Computed properties of BaMgRu2O8 (I-4)

BaMgRu2O8 was derived from CaRuO4 (I41/a) by replacing Ca by Ba, then replacing 50% of the Ba by Mg in an ordered pattern.

Method
Structure relaxed by r2SCAN in the program VASP. Also run on that structure: the hybrid HSE06 (VASP). Relaxed separately: PBEsol (GPAW).

Computing times, on virtual CPUs of a shared Intel Xeon server
Method | k-points | One run
r2SCAN (VASP) | 6×6×6 | not given
r2SCAN (GPAW) | 6×6×6 | 11 min on 8 CPUs
PBEsol (GPAW) | 6×6×6 | 4.1 min on 8 CPUs
LAK (VASP) | 6×6×6 | not given
TASK (VASP) | 6×6×6 | not given
HSE06 (VASP) | 6×6×6 | not given
PBEsol+DMFT (w2dynamics) | 8×8×8 | not given
One run is the wall time to compute the 12-atom cell from scratch, at fixed geometry with those k-points, plus any analysis of its bands, orbitals and charges, which differs between methods. HSE06 (VASP) takes its exact exchange from every second k-point along each axis. DMFT's k-points and times are for primitive cells, which can have fewer atoms, and one run covers its bands and all the iterations of its loop.

A machine-learned potential finds that this structure, once disturbed, distorts and gains at least 74 meV per atom. The density of states is a broadened average over interpolated bands, and can be 20% or more from the value at the Fermi level itself. The spins were started parallel, and another order may lie lower.

Properties
Property | Method and value
Band gap (eV) | r2SCAN gives 0.04, HSE06 gives 1.30, PBEsol gives 0.00
Formation energy (eV/atom) | r2SCAN gives −1.575, PBEsol gives −1.420
Spin moment per atom (μB) | r2SCAN gives 0.17, HSE06 gives 0.17, PBEsol gives 0.13
Volume per atom (Å³) | r2SCAN gives 13.63, PBEsol gives 13.45
Density of states within 0.4 eV of E_F (states/eV per atom) | PBEsol gives 0.51

The r2SCAN gap is so narrow that the bands may be crossed or inverted. Dynamical mean-field theory (PBEsol+DMFT in w2dynamics; U = 4.8 eV and J = 0.62 eV on Ru d; a static U of 8 eV on O p) describes the paramagnet at 600 K. Such results depend on U and J, and some true Mott insulators stay metals. The paramagnet is a bad metal, in which d electrons of Ru scatter too strongly to form quasiparticles, so it has no mass enhancement. It has unscreened d moments of up to 1.2 μB.

Stability
At 0 K, the machine-learned potential MACE-MPA-0 finds it unstable, with imaginary vibration at the zone centre (down to 117i cm⁻¹).

Structure
The crystal is tetragonal (I-4). Its primitive cell in POSCAR format:
BaMgRu2O8
1.0
0 -5.2411 0
-5.2411 0 0
2.6206 -2.6206 -5.9552
O Mg Ba Ru
8 1 1 2
Direct
0.5644 0.0069 0.3645
0.1628 0.7048 0.1736
0.4688 0.1628 0.8264
0.3576 0.5644 0.6355
0.0711 0.3576 0.3645
0.6636 0.4688 0.1736
0.7048 0.6636 0.8264
0.0069 0.0711 0.6355
0.75 0.75 0.5
0 0 0
0.25 0.25 0.5
0.5 0.5 0